Relaxed structures: Ga2AlAs3

The Al and Ga atoms of Ga2AlAs3 were arranged in different patterns on the sites that they share. All patterns used one cell of 12 atoms with 6 of these sites, and the atoms and the lattice relaxed.

Ga2AlAs3 (I-4m2), relaxed in PBE+D3(BJ) (CP2K):
{"group": "I-4m2", "cell": {"a": 4.024, "c": 17.058}, "sites": [["Al", "2a", 0, 0, 0], ["As", "2c", 0, 0.5, 0.25], ["As", "4f", 0, 0.5, 0.5825], ["Ga", "4e", 0, 0, 0.3338]]}

Ga2AlAs3 (C2221), relaxed in PBE+D3(BJ) (CP2K):
{"group": "C222_1", "cell": {"a": 5.687, "b": 17.072, "c": 5.689}, "sites": [["Al", "4b", 0, 0.4171, 0.75], ["As", "4a", 0.249, 0.5, 0.5], ["As", "8c", 0.2484, 0.3336, 0.9988], ["Ga", "4b", 0, 0.0838, 0.75], ["Ga", "4b", 0, 0.2498, 0.25]]}

Ga2AlAs3 (C222), relaxed in PBE+D3(BJ) (CP2K):
{"group": "C222", "cell": {"a": 5.69, "b": 17.072, "c": 5.687}, "sites": [["Al", "4g", 0, 0.333, 0], ["As", "4k", 0.25, 0.25, 0.2486], ["As", "8l", 0.2489, 0.4164, 0.7512], ["Ga", "2a", 0, 0, 0], ["Ga", "2c", 0, 0.5, 0.5], ["Ga", "4h", 0, 0.1664, 0.5]]}
